Relaxed structures from a DFT study of Nb on Mo's site in MoSe2 (P63/mmc)

They can include metastable forms and reference structures, such as a clean host or a free molecule. Learned potentials proposed many of the starting structures, and made any amorphous part.

A periodic cell (Mo17NbSe36, charge +1), relaxed in r2SCAN+rVV10:
54
Lattice="9.916 0 0 4.958 8.5875 0 0 0 13.0926" pbc="T T T"
Se 1.691 0.938 1.605
Se 8.235 0.939 1.603
Se 4.965 0.955 1.621
Se 3.306 3.817 1.628
Se 6.618 3.82 1.629
Se 9.92 3.856 1.605
Se 4.964 6.685 1.63
Se 8.271 6.685 1.624
Se 11.572 6.686 1.621
Mo 3.313 1.898 3.275
Mo 6.596 1.9 3.274
Nb 9.908 1.902 3.273
Mo 4.953 4.768 3.273
Mo 8.264 4.784 3.274
Mo 11.562 4.784 3.274
Mo 6.622 7.627 3.274
Mo 9.915 7.633 3.274
Mo 13.206 7.626 3.274
Se 1.687 0.942 4.942
Se 8.235 0.942 4.944
Se 4.964 0.959 4.926
Se 3.305 3.822 4.919
Se 6.617 3.824 4.917
Se 9.919 3.86 4.941
Se 4.963 6.687 4.917
Se 8.27 6.687 4.923
Se 11.571 6.688 4.926
Se 3.306 1.903 8.158
Se 6.612 1.903 8.158
Se 9.917 1.904 8.157
Se 4.958 4.766 8.158
Se 8.264 4.766 8.158
Se 11.569 4.766 8.157
Se 6.612 7.63 8.158
Se 9.917 7.629 8.158
Se 13.222 7.63 8.158
Mo 1.658 0.959 9.813
Mo 4.963 0.959 9.812
Mo 8.269 0.959 9.812
Mo 3.31 3.821 9.812
Mo 6.616 3.821 9.812
Mo 9.921 3.821 9.812
Mo 4.963 6.684 9.812
Mo 8.268 6.684 9.812
Mo 11.574 6.684 9.811
Se 3.302 1.911 11.468
Se 6.608 1.911 11.467
Se 9.913 1.911 11.468
Se 4.955 4.774 11.467
Se 8.261 4.774 11.466
Se 11.565 4.774 11.467
Se 6.608 7.637 11.467
Se 9.914 7.636 11.466
Se 13.218 7.637 11.467

A periodic cell (Mo17NbSe36, charge -1), relaxed in r2SCAN+rVV10:
54
Lattice="9.916 0 0 4.958 8.5875 0 0 0 13.0926" pbc="T T T"
Se 1.684 0.938 1.579
Se 8.233 0.938 1.579
Se 4.96 0.954 1.594
Se 3.304 3.816 1.608
Se 6.615 3.817 1.608
Se 9.917 3.854 1.579
Se 4.96 6.683 1.608
Se 8.266 6.681 1.605
Se 11.569 6.682 1.596
Mo 3.315 1.895 3.258
Mo 6.593 1.898 3.258
Nb 9.91 1.902 3.26
Mo 4.955 4.767 3.258
Mo 8.261 4.778 3.259
Mo 11.564 4.782 3.258
Mo 6.617 7.625 3.259
Mo 9.914 7.631 3.258
Mo 13.205 7.62 3.258
Se 1.688 0.937 4.939
Se 8.232 0.935 4.938
Se 4.96 0.952 4.921
Se 3.305 3.816 4.907
Se 6.614 3.816 4.908
Se 9.919 3.852 4.938
Se 4.96 6.681 4.909
Se 8.268 6.681 4.912
Se 11.568 6.681 4.919
Se 3.305 1.908 8.146
Se 6.61 1.908 8.147
Se 9.915 1.907 8.145
Se 4.957 4.77 8.146
Se 8.261 4.77 8.146
Se 11.569 4.77 8.146
Se 6.609 7.631 8.146
Se 9.915 7.633 8.147
Se 13.221 7.632 8.146
Mo 1.657 0.958 9.805
Mo 4.963 0.958 9.806
Mo 8.268 0.958 9.805
Mo 3.31 3.82 9.806
Mo 6.614 3.82 9.806
Mo 9.921 3.82 9.805
Mo 4.962 6.682 9.806
Mo 8.267 6.682 9.805
Mo 11.573 6.683 9.805
Se 3.304 1.906 11.465
Se 6.612 1.907 11.465
Se 9.916 1.907 11.464
Se 4.958 4.769 11.467
Se 8.263 4.769 11.464
Se 11.568 4.769 11.464
Se 6.61 7.632 11.464
Se 9.916 7.631 11.465
Se 13.221 7.632 11.464

A periodic cell (Mo17NbSe36, atomic moments summing to 0.9 μB), relaxed in r2SCAN+rVV10:
54
Lattice="9.916 0 0 4.958 8.5875 0 0 0 13.0926" pbc="T T T"
Se 1.688 0.941 1.6
Se 8.235 0.94 1.598
Se 4.963 0.957 1.616
Se 3.306 3.819 1.625
Se 6.617 3.821 1.626
Se 9.92 3.857 1.6
Se 4.963 6.686 1.626
Se 8.27 6.686 1.621
Se 11.571 6.686 1.617
Mo 3.315 1.898 3.273
Mo 6.596 1.901 3.273
Nb 9.91 1.903 3.273
Mo 4.954 4.769 3.273
Mo 8.264 4.783 3.273
Mo 11.563 4.784 3.273
Mo 6.621 7.628 3.273
Mo 9.915 7.634 3.273
Mo 13.207 7.625 3.273
Se 1.688 0.941 4.946
Se 8.235 0.94 4.947
Se 4.963 0.957 4.93
Se 3.306 3.82 4.92
Se 6.617 3.821 4.919
Se 9.92 3.857 4.945
Se 4.963 6.686 4.92
Se 8.27 6.686 4.924
Se 11.571 6.686 4.929
Se 3.305 1.906 8.156
Se 6.611 1.906 8.156
Se 9.916 1.906 8.155
Se 4.958 4.769 8.155
Se 8.263 4.768 8.156
Se 11.568 4.769 8.155
Se 6.611 7.632 8.156
Se 9.916 7.631 8.156
Se 13.221 7.632 8.156
Mo 1.657 0.959 9.813
Mo 4.963 0.959 9.813
Mo 8.268 0.959 9.813
Mo 3.31 3.821 9.813
Mo 6.615 3.821 9.813
Mo 9.921 3.821 9.813
Mo 4.962 6.683 9.813
Mo 8.268 6.683 9.813
Mo 11.573 6.684 9.812
Se 3.303 1.909 11.47
Se 6.61 1.909 11.47
Se 9.915 1.909 11.471
Se 4.956 4.771 11.47
Se 8.262 4.772 11.47
Se 11.567 4.772 11.47
Se 6.609 7.635 11.47
Se 9.915 7.634 11.47
Se 13.22 7.635 11.47

A periodic cell (Mo37NbSe76, charge +1), relaxed in r2SCAN+rVV10:
114
Lattice="-11.5687 -8.5875 0 -13.2214 5.725 0 -6.6107 0 -13.0926" pbc="T T T"
Se -16.49 -7.652 -11.486
Se -24.779 -4.774 -11.472
Se -21.475 -4.773 -11.465
Se -14.881 -4.775 -11.464
Se -18.178 -4.728 -11.486
Se -26.425 -1.915 -11.469
Se -23.129 -1.909 -11.471
Se -19.834 -1.888 -11.47
Se -16.526 -1.891 -11.471
Se -13.23 -1.915 -11.473
Se -9.931 -1.918 -11.471
Se -24.797 0.949 -11.471
Se -11.582 0.947 -11.471
Se -8.296 0.935 -11.488
Se -21.487 0.965 -11.471
Se -18.181 0.967 -11.472
Se -14.874 0.955 -11.475
Se -19.832 3.828 -11.465
Se -16.513 3.81 -11.469
Nb -18.177 -6.677 -9.815
Mo -14.849 -6.689 -9.813
Mo -26.428 -3.824 -9.814
Mo -23.127 -3.819 -9.815
Mo -19.832 -3.788 -9.815
Mo -16.524 -3.789 -9.814
Mo -13.228 -3.821 -9.814
Mo -24.778 -0.957 -9.814
Mo -11.582 -0.961 -9.815
Mo -8.285 -0.965 -9.816
Mo -21.487 -0.939 -9.815
Mo -18.179 -0.936 -9.815
Mo -14.872 -0.946 -9.815
Mo -23.147 1.903 -9.815
Mo -19.833 1.921 -9.815
Mo -16.521 1.906 -9.815
Mo -13.226 1.908 -9.816
Mo -9.936 1.899 -9.816
Mo -18.159 4.76 -9.814
Se -21.478 -4.775 -8.166
Se -14.883 -4.776 -8.164
Se -11.577 -4.777 -8.158
Se -26.427 -1.917 -8.159
Se -23.13 -1.911 -8.159
Se -19.835 -1.89 -8.16
Se -16.528 -1.892 -8.159
Se -13.232 -1.915 -8.157
Se -9.933 -1.918 -8.16
Se -11.584 0.946 -8.16
Se -21.489 0.963 -8.159
Se -18.183 0.966 -8.159
Se -14.875 0.954 -8.156
Se -19.836 3.826 -8.166
Se -16.514 3.809 -8.16
Se -13.211 3.812 -8.158
Se -16.493 -7.653 -8.143
Se -18.181 -4.731 -8.144
Se -8.301 0.934 -8.143
Se -18.177 -6.678 -4.932
Se -14.872 -6.678 -4.931
Se -11.567 -6.677 -4.93
Se -23.135 -3.814 -4.93
Se -19.83 -3.816 -4.931
Se -16.525 -3.816 -4.931
Se -13.219 -3.816 -4.93
Se -9.914 -3.815 -4.93
Se -21.482 -0.952 -4.93
Se -18.177 -0.953 -4.931
Se -14.871 -0.953 -4.93
Se -11.566 -0.952 -4.93
Se -8.261 -0.952 -4.931
Se -4.956 -0.952 -4.931
Se -19.83 1.91 -4.931
Se -16.524 1.91 -4.931
Se -13.219 1.91 -4.93
Se -9.914 1.91 -4.931
Se -14.872 4.773 -4.93
Mo -13.221 -7.633 -3.272
Mo -21.485 -4.77 -3.273
Mo -18.18 -4.771 -3.273
Mo -14.874 -4.771 -3.273
Mo -11.568 -4.771 -3.272
Mo -8.263 -4.771 -3.273
Mo -23.137 -1.907 -3.272
Mo -19.832 -1.909 -3.273
Mo -16.527 -1.909 -3.273
Mo -13.221 -1.909 -3.272
Mo -9.915 -1.908 -3.273
Mo -6.61 -1.909 -3.273
Mo -18.179 0.954 -3.274
Mo -14.874 0.953 -3.272
Mo -11.569 0.954 -3.272
Mo -8.264 0.955 -3.273
Mo -4.958 0.954 -3.273
Mo -16.527 3.817 -3.273
Mo -13.222 3.817 -3.272
Se -14.875 -6.679 -1.614
Se -11.569 -6.679 -1.612
Se -23.138 -3.816 -1.614
Se -19.833 -3.816 -1.614
Se -16.527 -3.817 -1.614
Se -13.222 -3.817 -1.614
Se -9.916 -3.817 -1.614
Se -6.611 -3.817 -1.614
Se -21.485 -0.954 -1.614
Se -18.18 -0.955 -1.615
Se -14.875 -0.955 -1.614
Se -11.569 -0.955 -1.614
Se -8.263 -0.954 -1.615
Se -4.959 -0.954 -1.615
Se -16.527 1.908 -1.615
Se -13.223 1.909 -1.614
Se -9.917 1.909 -1.614
Se -6.611 1.908 -1.615
Se -14.875 4.771 -1.614

A periodic cell (Mo37NbSe76, atomic moments summing to 0.9 μB), relaxed in r2SCAN+rVV10:
114
Lattice="-11.5687 -8.5875 0 -13.2214 5.725 0 -6.6107 0 -13.0926" pbc="T T T"
Se -16.491 -7.652 -11.488
Se -24.779 -4.774 -11.474
Se -21.476 -4.773 -11.467
Se -14.88 -4.775 -11.466
Se -18.178 -4.73 -11.488
Se -26.426 -1.915 -11.472
Se -23.129 -1.909 -11.472
Se -19.833 -1.89 -11.472
Se -16.526 -1.893 -11.473
Se -13.229 -1.914 -11.474
Se -9.929 -1.916 -11.472
Se -24.796 0.949 -11.473
Se -11.58 0.948 -11.473
Se -8.296 0.935 -11.49
Se -21.487 0.964 -11.472
Se -18.18 0.966 -11.473
Se -14.873 0.955 -11.476
Se -19.832 3.826 -11.466
Se -16.513 3.811 -11.472
Nb -18.177 -6.677 -9.814
Mo -14.849 -6.687 -9.814
Mo -26.428 -3.823 -9.814
Mo -23.128 -3.817 -9.815
Mo -19.833 -3.79 -9.814
Mo -16.522 -3.791 -9.814
Mo -13.225 -3.82 -9.814
Mo -24.779 -0.957 -9.814
Mo -11.581 -0.96 -9.815
Mo -8.283 -0.966 -9.815
Mo -21.485 -0.94 -9.814
Mo -18.178 -0.937 -9.814
Mo -14.873 -0.946 -9.814
Mo -23.147 1.904 -9.814
Mo -19.833 1.918 -9.815
Mo -16.52 1.907 -9.815
Mo -13.225 1.907 -9.815
Mo -9.935 1.901 -9.815
Mo -18.16 4.759 -9.814
Se -21.477 -4.774 -8.163
Se -14.88 -4.775 -8.162
Se -11.574 -4.776 -8.156
Se -26.427 -1.915 -8.157
Se -23.129 -1.909 -8.157
Se -19.833 -1.891 -8.158
Se -16.527 -1.893 -8.157
Se -13.23 -1.914 -8.155
Se -9.93 -1.917 -8.157
Se -11.581 0.948 -8.157
Se -21.488 0.963 -8.157
Se -18.181 0.966 -8.157
Se -14.874 0.955 -8.154
Se -19.833 3.826 -8.163
Se -16.514 3.811 -8.157
Se -13.211 3.813 -8.156
Se -16.492 -7.652 -8.14
Se -18.179 -4.731 -8.141
Se -8.298 0.935 -8.14
Se -18.178 -6.679 -4.934
Se -14.873 -6.678 -4.932
Se -11.567 -6.678 -4.931
Se -23.136 -3.815 -4.932
Se -19.831 -3.816 -4.932
Se -16.525 -3.816 -4.932
Se -13.22 -3.816 -4.932
Se -9.915 -3.816 -4.931
Se -21.483 -0.953 -4.932
Se -18.178 -0.954 -4.932
Se -14.872 -0.954 -4.932
Se -11.567 -0.953 -4.931
Se -8.262 -0.953 -4.932
Se -4.957 -0.953 -4.932
Se -19.831 1.909 -4.932
Se -16.525 1.909 -4.932
Se -13.22 1.909 -4.931
Se -9.915 1.91 -4.932
Se -14.873 4.772 -4.932
Mo -13.221 -7.633 -3.272
Mo -21.485 -4.77 -3.272
Mo -18.179 -4.771 -3.273
Mo -14.874 -4.771 -3.272
Mo -11.568 -4.771 -3.271
Mo -8.263 -4.771 -3.273
Mo -23.137 -1.908 -3.271
Mo -19.832 -1.908 -3.273
Mo -16.527 -1.909 -3.273
Mo -13.221 -1.909 -3.272
Mo -9.915 -1.908 -3.272
Mo -6.61 -1.909 -3.272
Mo -18.179 0.954 -3.273
Mo -14.874 0.954 -3.272
Mo -11.569 0.954 -3.272
Mo -8.263 0.955 -3.273
Mo -4.958 0.954 -3.273
Mo -16.527 3.817 -3.272
Mo -13.221 3.817 -3.272
Se -14.874 -6.679 -1.612
Se -11.569 -6.679 -1.61
Se -23.138 -3.816 -1.612
Se -19.832 -3.816 -1.612
Se -16.527 -3.817 -1.612
Se -13.221 -3.817 -1.612
Se -9.915 -3.816 -1.612
Se -6.61 -3.817 -1.612
Se -21.484 -0.953 -1.612
Se -18.179 -0.954 -1.613
Se -14.874 -0.954 -1.613
Se -11.568 -0.954 -1.612
Se -8.263 -0.954 -1.613
Se -4.958 -0.954 -1.613
Se -16.527 1.909 -1.613
Se -13.221 1.909 -1.612
Se -9.916 1.909 -1.613
Se -6.61 1.909 -1.613
Se -14.874 4.771 -1.612

A periodic cell (Mo37NbSe76, charge -1), relaxed in r2SCAN+rVV10:
114
Lattice="-11.5687 -8.5875 0 -13.2214 5.725 0 -6.6107 0 -13.0926" pbc="T T T"
Se -16.496 -7.653 -11.498
Se -24.783 -4.776 -11.48
Se -21.48 -4.775 -11.474
Se -14.881 -4.776 -11.475
Se -18.181 -4.735 -11.499
Se -26.432 -1.915 -11.48
Se -23.131 -1.911 -11.479
Se -19.834 -1.897 -11.48
Se -16.529 -1.898 -11.48
Se -13.23 -1.914 -11.48
Se -9.929 -1.917 -11.48
Se -24.797 0.947 -11.479
Se -11.579 0.947 -11.48
Se -8.297 0.934 -11.499
Se -21.489 0.96 -11.479
Se -18.182 0.962 -11.479
Se -14.875 0.953 -11.482
Se -19.834 3.822 -11.474
Se -16.518 3.811 -11.48
Nb -18.18 -6.679 -9.82
Mo -14.855 -6.687 -9.82
Mo -26.432 -3.823 -9.82
Mo -23.134 -3.818 -9.82
Mo -19.837 -3.797 -9.82
Mo -16.523 -3.797 -9.82
Mo -13.225 -3.82 -9.82
Mo -24.783 -0.961 -9.82
Mo -11.581 -0.961 -9.82
Mo -8.281 -0.969 -9.82
Mo -21.485 -0.944 -9.82
Mo -18.18 -0.942 -9.82
Mo -14.877 -0.949 -9.82
Mo -23.148 1.904 -9.82
Mo -19.834 1.912 -9.82
Mo -16.522 1.906 -9.82
Mo -13.226 1.904 -9.82
Mo -9.935 1.901 -9.82
Mo -18.165 4.757 -9.82
Se -21.48 -4.775 -8.165
Se -14.881 -4.776 -8.165
Se -11.575 -4.778 -8.161
Se -26.432 -1.915 -8.16
Se -23.131 -1.911 -8.161
Se -19.834 -1.897 -8.16
Se -16.528 -1.898 -8.159
Se -13.23 -1.914 -8.16
Se -9.928 -1.916 -8.16
Se -11.579 0.948 -8.16
Se -21.489 0.96 -8.161
Se -18.181 0.962 -8.161
Se -14.875 0.953 -8.158
Se -19.834 3.822 -8.165
Se -16.518 3.811 -8.16
Se -13.215 3.812 -8.16
Se -16.495 -7.653 -8.141
Se -18.181 -4.735 -8.141
Se -8.297 0.934 -8.14
Se -18.179 -6.679 -4.936
Se -14.873 -6.678 -4.934
Se -11.568 -6.679 -4.933
Se -23.137 -3.816 -4.934
Se -19.833 -3.816 -4.934
Se -16.526 -3.816 -4.934
Se -13.22 -3.816 -4.934
Se -9.916 -3.816 -4.934
Se -21.484 -0.954 -4.934
Se -18.179 -0.954 -4.934
Se -14.873 -0.954 -4.934
Se -11.568 -0.954 -4.934
Se -8.262 -0.954 -4.934
Se -4.958 -0.954 -4.934
Se -19.831 1.909 -4.934
Se -16.526 1.909 -4.934
Se -13.221 1.909 -4.934
Se -9.916 1.91 -4.934
Se -14.874 4.772 -4.934
Mo -13.221 -7.633 -3.272
Mo -21.485 -4.77 -3.273
Mo -18.179 -4.771 -3.275
Mo -14.874 -4.77 -3.273
Mo -11.568 -4.771 -3.272
Mo -8.263 -4.771 -3.274
Mo -23.137 -1.908 -3.272
Mo -19.832 -1.908 -3.273
Mo -16.526 -1.908 -3.273
Mo -13.221 -1.908 -3.273
Mo -9.915 -1.908 -3.273
Mo -6.61 -1.909 -3.273
Mo -18.179 0.954 -3.273
Mo -14.874 0.954 -3.273
Mo -11.568 0.954 -3.273
Mo -8.263 0.954 -3.275
Mo -4.957 0.955 -3.274
Mo -16.526 3.817 -3.273
Mo -13.221 3.817 -3.273
Se -14.874 -6.678 -1.612
Se -11.568 -6.678 -1.61
Se -23.137 -3.816 -1.612
Se -19.831 -3.816 -1.612
Se -16.526 -3.816 -1.612
Se -13.221 -3.816 -1.612
Se -9.914 -3.816 -1.612
Se -6.61 -3.816 -1.612
Se -21.483 -0.953 -1.612
Se -18.178 -0.954 -1.612
Se -14.873 -0.954 -1.613
Se -11.567 -0.953 -1.612
Se -8.262 -0.953 -1.613
Se -4.957 -0.953 -1.612
Se -16.526 1.909 -1.612
Se -13.22 1.909 -1.612
Se -9.915 1.909 -1.613
Se -6.61 1.909 -1.614
Se -14.873 4.771 -1.612

A periodic cell (Mo17NbSe36, charge +1), relaxed in HSE06:
54
Lattice="9.916 0 0 4.958 8.5875 0 0 0 13.0926" pbc="T T T"
Se 1.69 0.937 1.627
Se 8.234 0.938 1.624
Se 4.964 0.954 1.643
Se 3.305 3.816 1.649
Se 9.919 3.855 1.626
Se 8.27 6.683 1.646
Se 11.571 6.684 1.643
Se 6.617 3.819 1.65
Se 4.963 6.684 1.651
Mo 3.314 1.898 3.275
Mo 6.596 1.901 3.274
Nb 9.908 1.902 3.273
Mo 4.953 4.768 3.273
Mo 8.264 4.784 3.274
Mo 11.562 4.784 3.274
Mo 6.622 7.627 3.274
Mo 9.915 7.633 3.274
Mo 13.206 7.626 3.274
Se 1.686 0.941 4.921
Se 8.234 0.941 4.922
Se 4.962 0.958 4.905
Se 3.304 3.821 4.897
Se 6.615 3.823 4.896
Se 9.918 3.859 4.919
Se 4.961 6.686 4.895
Se 8.268 6.686 4.901
Se 11.57 6.687 4.904
Se 3.307 1.903 8.179
Se 6.613 1.904 8.179
Se 9.918 1.905 8.178
Se 4.96 4.767 8.18
Se 8.265 4.766 8.179
Se 11.57 4.767 8.178
Se 6.613 7.631 8.18
Se 9.918 7.63 8.179
Se 13.223 7.63 8.179
Mo 1.658 0.959 9.813
Mo 4.963 0.959 9.812
Mo 8.269 0.959 9.812
Mo 3.31 3.821 9.812
Mo 6.616 3.821 9.812
Mo 9.921 3.821 9.812
Mo 4.963 6.684 9.812
Mo 8.268 6.684 9.812
Mo 11.574 6.684 9.811
Se 3.304 1.912 11.446
Se 6.61 1.912 11.446
Se 9.915 1.913 11.446
Se 4.956 4.775 11.445
Se 8.262 4.775 11.445
Se 11.566 4.775 11.445
Se 6.609 7.638 11.445
Se 9.915 7.637 11.445
Se 13.219 7.638 11.445

A periodic cell (Mo17NbSe36, net moment 1 μB), relaxed in HSE06:
54
Lattice="9.916 0 0 4.958 8.5875 0 0 0 13.0926" pbc="T T T"
Se 1.687 0.94 1.621
Se 8.233 0.939 1.62
Se 4.962 0.956 1.637
Se 3.304 3.818 1.647
Se 6.616 3.82 1.648
Se 9.919 3.856 1.621
Se 4.962 6.685 1.648
Se 8.269 6.685 1.643
Se 11.57 6.685 1.638
Mo 3.315 1.898 3.273
Mo 6.596 1.901 3.273
Nb 9.91 1.903 3.273
Mo 4.955 4.769 3.273
Mo 8.264 4.784 3.273
Mo 11.563 4.785 3.273
Mo 6.621 7.628 3.273
Mo 9.916 7.634 3.273
Mo 13.207 7.625 3.273
Se 1.687 0.94 4.925
Se 8.234 0.939 4.926
Se 4.962 0.956 4.909
Se 3.304 3.819 4.899
Se 6.616 3.821 4.898
Se 9.919 3.856 4.924
Se 4.962 6.685 4.898
Se 8.269 6.685 4.903
Se 11.57 6.685 4.908
Se 3.306 1.907 8.177
Se 6.612 1.907 8.177
Se 9.917 1.907 8.177
Se 4.959 4.77 8.177
Se 8.264 4.769 8.177
Se 11.569 4.769 8.177
Se 6.612 7.633 8.178
Se 9.917 7.633 8.177
Se 13.223 7.633 8.177
Mo 1.657 0.959 9.813
Mo 4.963 0.959 9.813
Mo 8.268 0.959 9.813
Mo 3.31 3.821 9.813
Mo 6.615 3.821 9.813
Mo 9.921 3.821 9.813
Mo 4.962 6.683 9.813
Mo 8.268 6.683 9.813
Mo 11.573 6.683 9.812
Se 3.305 1.91 11.449
Se 6.611 1.91 11.449
Se 9.916 1.91 11.449
Se 4.957 4.772 11.449
Se 8.263 4.773 11.448
Se 11.568 4.773 11.448
Se 6.61 7.636 11.448
Se 9.916 7.635 11.448
Se 13.221 7.636 11.448

A periodic cell (Mo17NbSe36, charge -1), relaxed in HSE06:
54
Lattice="9.916 0 0 4.958 8.5875 0 0 0 13.0926" pbc="T T T"
Se 1.683 0.937 1.601
Se 8.232 0.936 1.601
Se 4.959 0.953 1.616
Se 3.303 3.815 1.629
Se 6.614 3.816 1.629
Se 9.916 3.853 1.6
Se 4.959 6.683 1.63
Se 8.265 6.68 1.626
Se 11.568 6.681 1.618
Mo 3.315 1.895 3.258
Mo 6.593 1.898 3.258
Nb 9.91 1.902 3.26
Mo 4.955 4.767 3.258
Mo 8.261 4.778 3.259
Mo 11.564 4.782 3.258
Mo 6.617 7.625 3.259
Mo 9.914 7.631 3.258
Mo 13.205 7.621 3.258
Se 1.686 0.936 4.917
Se 8.231 0.934 4.916
Se 4.959 0.951 4.899
Se 3.303 3.815 4.886
Se 6.612 3.815 4.887
Se 9.918 3.85 4.916
Se 4.958 6.68 4.887
Se 8.267 6.681 4.891
Se 11.567 6.681 4.897
Se 3.307 1.909 8.168
Se 6.611 1.909 8.168
Se 9.917 1.908 8.166
Se 4.958 4.771 8.167
Se 8.263 4.771 8.168
Se 11.57 4.771 8.168
Se 6.611 7.632 8.168
Se 9.917 7.634 8.168
Se 13.223 7.633 8.168
Mo 1.657 0.957 9.805
Mo 4.962 0.958 9.806
Mo 8.268 0.958 9.805
Mo 3.31 3.82 9.806
Mo 6.614 3.82 9.806
Mo 9.92 3.82 9.805
Mo 4.962 6.681 9.806
Mo 8.267 6.682 9.805
Mo 11.573 6.682 9.805
Se 3.305 1.907 11.443
Se 6.613 1.908 11.443
Se 9.917 1.908 11.443
Se 4.959 4.77 11.445
Se 8.264 4.77 11.443
Se 11.569 4.77 11.443
Se 6.611 7.633 11.443
Se 9.917 7.632 11.443
Se 13.222 7.633 11.443

A periodic cell (Mo17NbSe36, charge +1), relaxed in DD-RSH-CAM:
54
Lattice="9.916 0 0 4.958 8.5875 0 0 0 13.0926" pbc="T T T"
Se 1.69 0.938 1.626
Se 8.234 0.938 1.623
Se 4.964 0.954 1.642
Se 3.305 3.817 1.649
Se 6.617 3.82 1.65
Se 9.919 3.855 1.626
Se 8.27 6.684 1.645
Se 11.571 6.685 1.642
Se 4.963 6.684 1.651
Mo 3.313 1.898 3.275
Mo 6.596 1.9 3.274
Nb 9.908 1.902 3.273
Mo 4.953 4.768 3.273
Mo 8.264 4.784 3.274
Mo 11.562 4.784 3.274
Mo 6.622 7.627 3.274
Mo 9.915 7.633 3.274
Mo 13.206 7.626 3.274
Se 1.686 0.941 4.921
Se 8.234 0.941 4.923
Se 4.962 0.958 4.906
Se 3.304 3.821 4.898
Se 6.615 3.823 4.896
Se 9.918 3.859 4.92
Se 4.961 6.687 4.896
Se 8.268 6.686 4.902
Se 11.57 6.687 4.905
Se 3.307 1.903 8.178
Se 6.613 1.904 8.179
Se 9.918 1.905 8.178
Se 4.96 4.767 8.179
Se 8.265 4.766 8.178
Se 11.57 4.767 8.178
Se 6.613 7.631 8.179
Se 9.918 7.63 8.179
Se 13.223 7.63 8.178
Mo 1.658 0.959 9.813
Mo 4.963 0.959 9.812
Mo 8.269 0.959 9.812
Mo 3.31 3.821 9.812
Mo 6.616 3.821 9.812
Mo 9.921 3.821 9.812
Mo 4.963 6.684 9.812
Mo 8.268 6.684 9.812
Mo 11.574 6.684 9.811
Se 3.303 1.912 11.447
Se 6.609 1.912 11.446
Se 9.914 1.912 11.447
Se 4.956 4.774 11.446
Se 8.262 4.775 11.446
Se 11.566 4.775 11.446
Se 6.609 7.638 11.446
Se 9.915 7.637 11.446
Se 13.219 7.638 11.446

A periodic cell (Mo17NbSe36, net moment 1 μB), relaxed in DD-RSH-CAM:
54
Lattice="9.916 0 0 4.958 8.5875 0 0 0 13.0926" pbc="T T T"
Se 1.687 0.94 1.62
Se 8.233 0.94 1.619
Se 4.962 0.956 1.637
Se 3.305 3.819 1.646
Se 6.616 3.82 1.647
Se 9.919 3.856 1.621
Se 4.962 6.685 1.647
Se 8.269 6.685 1.642
Se 11.57 6.686 1.637
Mo 3.315 1.898 3.273
Mo 6.596 1.901 3.273
Nb 9.91 1.903 3.273
Mo 4.954 4.769 3.273
Mo 8.264 4.783 3.273
Mo 11.563 4.784 3.273
Mo 6.621 7.628 3.273
Mo 9.915 7.634 3.273
Mo 13.207 7.625 3.273
Se 1.687 0.94 4.925
Se 8.234 0.939 4.926
Se 4.962 0.956 4.91
Se 3.304 3.819 4.9
Se 6.616 3.821 4.899
Se 9.919 3.856 4.925
Se 4.962 6.685 4.899
Se 8.269 6.685 4.904
Se 11.57 6.686 4.908
Se 3.306 1.906 8.177
Se 6.612 1.907 8.177
Se 9.917 1.907 8.176
Se 4.959 4.769 8.176
Se 8.264 4.769 8.177
Se 11.569 4.769 8.176
Se 6.612 7.632 8.177
Se 9.917 7.632 8.177
Se 13.223 7.633 8.177
Mo 1.657 0.959 9.813
Mo 4.963 0.959 9.813
Mo 8.268 0.959 9.813
Mo 3.31 3.821 9.813
Mo 6.615 3.821 9.813
Mo 9.921 3.821 9.813
Mo 4.962 6.683 9.813
Mo 8.268 6.683 9.813
Mo 11.573 6.683 9.812
Se 3.305 1.91 11.45
Se 6.611 1.91 11.449
Se 9.916 1.91 11.45
Se 4.957 4.772 11.45
Se 8.263 4.772 11.449
Se 11.568 4.773 11.449
Se 6.61 7.635 11.449
Se 9.916 7.635 11.449
Se 13.221 7.635 11.449

A periodic cell (Mo17NbSe36, charge -1), relaxed in DD-RSH-CAM:
54
Lattice="9.916 0 0 4.958 8.5875 0 0 0 13.0926" pbc="T T T"
Se 1.683 0.937 1.6
Se 8.232 0.937 1.6
Se 4.959 0.953 1.615
Se 3.303 3.815 1.628
Se 6.614 3.816 1.628
Se 9.916 3.853 1.6
Se 4.959 6.683 1.629
Se 8.265 6.68 1.625
Se 11.568 6.681 1.617
Mo 3.315 1.895 3.258
Mo 6.593 1.898 3.258
Nb 9.91 1.902 3.26
Mo 4.955 4.767 3.258
Mo 8.261 4.778 3.259
Mo 11.564 4.782 3.258
Mo 6.617 7.625 3.259
Mo 9.914 7.631 3.258
Mo 13.205 7.62 3.258
Se 1.687 0.936 4.918
Se 8.231 0.934 4.917
Se 4.959 0.951 4.9
Se 3.304 3.815 4.886
Se 6.613 3.815 4.887
Se 9.918 3.851 4.917
Se 4.959 6.681 4.888
Se 8.267 6.681 4.892
Se 11.567 6.681 4.898
Se 3.307 1.909 8.167
Se 6.611 1.909 8.167
Se 9.917 1.908 8.165
Se 4.958 4.771 8.167
Se 8.263 4.771 8.167
Se 11.57 4.771 8.167
Se 6.611 7.632 8.167
Se 9.916 7.634 8.167
Se 13.222 7.633 8.167
Mo 1.657 0.958 9.805
Mo 4.963 0.958 9.806
Mo 8.268 0.958 9.805
Mo 3.31 3.82 9.806
Mo 6.614 3.82 9.806
Mo 9.921 3.82 9.805
Mo 4.962 6.681 9.806
Mo 8.267 6.682 9.805
Mo 11.574 6.682 9.805
Se 3.305 1.907 11.444
Se 6.612 1.907 11.444
Se 9.917 1.907 11.444
Se 4.959 4.77 11.446
Se 8.264 4.77 11.444
Se 11.569 4.77 11.444
Se 6.611 7.633 11.444
Se 9.917 7.632 11.444
Se 13.222 7.633 11.444
